Relaxed structures: ZnGeAs2

In ZnGeAs2, one Ge atom in 8 was replaced by Mn, Te or Au. All runs used one cell of 32 atoms, in which the atoms and the lattice relaxed.

Mn substituting for Ge in ZnGeAs2 (I-42d), 1 in 8, spin-polarized, relaxed in r2SCAN (VASP):
{"group": "I-4", "cell": {"a": 8.034, "c": 22.334}, "sites": [["As", "8g", 0.0001, 0.75, 0.4378], ["As", "8g", 0.0008, 0.7517, 0.6885], ["As", "8g", 0.001, 0.2514, 0.1866], ["As", "8g", 0.0023, 0.7518, 0.9375], ["Ge", "2b", 0, 0, 0.5], ["Ge", "2c", 0, 0.5, 0.25], ["Ge", "2d", 0, 0.5, 0.75], ["Ge", "8g", 0.2468, 0.2508, 0.6247], ["Mn", "2a", 0, 0, 0], ["Zn", "4e", 0, 0, 0.2481], ["Zn", "4f", 0, 0.5, 0.5015], ["Zn", "8g", 0.248, 0.7487, 0.6245]]}

Mn substituting for Ge in ZnGeAs2 (I-42d), 1 in 8, spin-polarized, relaxed in PBEsol (GPAW):
{"group": "I-4", "cell": {"a": 8.013, "c": 22.212}, "sites": [["As", "8g", 0.0006, 0.7508, 0.1868], ["As", "8g", 0.0009, 0.7568, 0.9398], ["As", "8g", 0.0014, 0.2518, 0.438], ["As", "8g", 0.0016, 0.7515, 0.6876], ["Ge", "2b", 0, 0, 0.5], ["Ge", "2c", 0, 0.5, 0.25], ["Ge", "2d", 0, 0.5, 0.75], ["Ge", "8g", 0.2486, 0.7486, 0.8759], ["Mn", "2a", 0, 0, 0], ["Zn", "4e", 0, 0, 0.2493], ["Zn", "4f", 0, 0.5, 0.5018], ["Zn", "8g", 0.2477, 0.2511, 0.8759]]}

Te substituting for Ge in ZnGeAs2 (I-42d), 1 in 8, relaxed in r2SCAN (VASP):
{"group": "I-4", "cell": {"a": 8.075, "c": 22.762}, "sites": [["As", "8g", 0.0004, 0.7534, 0.4369], ["As", "8g", 0.0009, 0.7192, 0.9294], ["As", "8g", 0.0009, 0.7567, 0.6922], ["As", "8g", 0.0029, 0.2546, 0.1857], ["Ge", "2b", 0, 0, 0.5], ["Ge", "2c", 0, 0.5, 0.25], ["Ge", "2d", 0, 0.5, 0.75], ["Ge", "8g", 0.241, 0.2453, 0.6274], ["Te", "2a", 0, 0, 0], ["Zn", "4e", 0, 0, 0.2437], ["Zn", "4f", 0, 0.5, 0.0033], ["Zn", "8g", 0.2445, 0.2451, 0.3721]]}

Te substituting for Ge in ZnGeAs2 (I-42d), 1 in 8, relaxed in PBEsol (GPAW):
{"group": "I-4", "cell": {"a": 8.051, "c": 22.719}, "sites": [["As", "8g", 0.0008, 0.2473, 0.4367], ["As", "8g", 0.0009, 0.2823, 0.9301], ["As", "8g", 0.0014, 0.2532, 0.1857], ["As", "8g", 0.0022, 0.7576, 0.692], ["Ge", "2b", 0, 0, 0.5], ["Ge", "2c", 0, 0.5, 0.25], ["Ge", "2d", 0, 0.5, 0.75], ["Ge", "8g", 0.2412, 0.246, 0.6272], ["Te", "2a", 0, 0, 0], ["Zn", "4e", 0, 0, 0.2439], ["Zn", "4f", 0, 0.5, 0.0043], ["Zn", "8g", 0.2449, 0.2451, 0.3723]]}

Au substituting for Ge in ZnGeAs2 (I-42d), 1 in 8, relaxed in r2SCAN (VASP):
{"group": "I-4", "cell": {"a": 8.039, "c": 22.383}, "sites": [["As", "8g", 0.0008, 0.7528, 0.6892], ["As", "8g", 0.001, 0.751, 0.4375], ["As", "8g", 0.0016, 0.2553, 0.9369], ["As", "8g", 0.0024, 0.2519, 0.1861], ["Au", "2a", 0, 0, 0], ["Ge", "2b", 0, 0, 0.5], ["Ge", "2c", 0, 0.5, 0.25], ["Ge", "2d", 0, 0.5, 0.75], ["Ge", "8g", 0.2449, 0.2526, 0.6243], ["Zn", "4e", 0, 0, 0.247], ["Zn", "4f", 0, 0.5, 0], ["Zn", "8g", 0.248, 0.7509, 0.6253]]}

Au substituting for Ge in ZnGeAs2 (I-42d), 1 in 8, relaxed in PBEsol (GPAW):
{"group": "I-4", "cell": {"a": 8.022, "c": 22.359}, "sites": [["As", "8g", 0.0002, 0.7495, 0.4376], ["As", "8g", 0.0009, 0.2508, 0.1859], ["As", "8g", 0.0019, 0.7544, 0.6893], ["As", "8g", 0.0038, 0.2552, 0.937], ["Au", "2a", 0, 0, 0], ["Ge", "2b", 0, 0, 0.5], ["Ge", "2c", 0, 0.5, 0.25], ["Ge", "2d", 0, 0.5, 0.75], ["Ge", "8g", 0.2449, 0.2533, 0.6243], ["Zn", "4e", 0, 0, 0.2468], ["Zn", "4f", 0, 0.5, 0.5002], ["Zn", "8g", 0.2476, 0.7516, 0.6253]]}
